Relaxed structures: InGaS3

Biaxial strain was applied to InGaS3 in the (0001) plane. Positive strain is tensile. The atoms and the rest of the lattice relaxed, so that the only stress is the imposed one.

InGaS3 (R3c), -0.8% biaxial strain in the (0001) plane, relaxed in PBE (VASP):
{"group": "R3c", "cell": {"a": 6.394, "c": 17.427}, "sites": [["Ga", "6a", 0, 0, 0.1436], ["In", "6a", 0, 0, 0.3582], ["S", "18b", 0.023, 0.3806, 0.4161]]}

InGaS3 (R3c), +0.8% biaxial strain in the (0001) plane, relaxed in PBE (VASP):
{"group": "R3c", "cell": {"a": 6.497, "c": 17.227}, "sites": [["Ga", "6a", 0, 0, 0.1423], ["In", "6a", 0, 0, 0.3588], ["S", "18b", 0.023, 0.3801, 0.4163]]}

InGaS3 (R3c), +1.6% biaxial strain in the (0001) plane, relaxed in PBE (VASP) (doubtful):
{"group": "R3c", "cell": {"a": 6.548, "c": 17.131}, "sites": [["Ga", "6a", 0, 0, 0.1417], ["In", "6a", 0, 0, 0.359], ["S", "18b", 0.0228, 0.3798, 0.4164]]}

InGaS3 (R3c), +1.6% biaxial strain in the (0001) plane, other dimensions held, relaxed in PBE (VASP):
{"group": "R3c", "cell": {"a": 6.548, "c": 17.326}, "sites": [["Ga", "6a", 0, 0, 0.1409], ["In", "6a", 0, 0, 0.3585], ["S", "18b", 0.023, 0.3795, 0.4169]]}
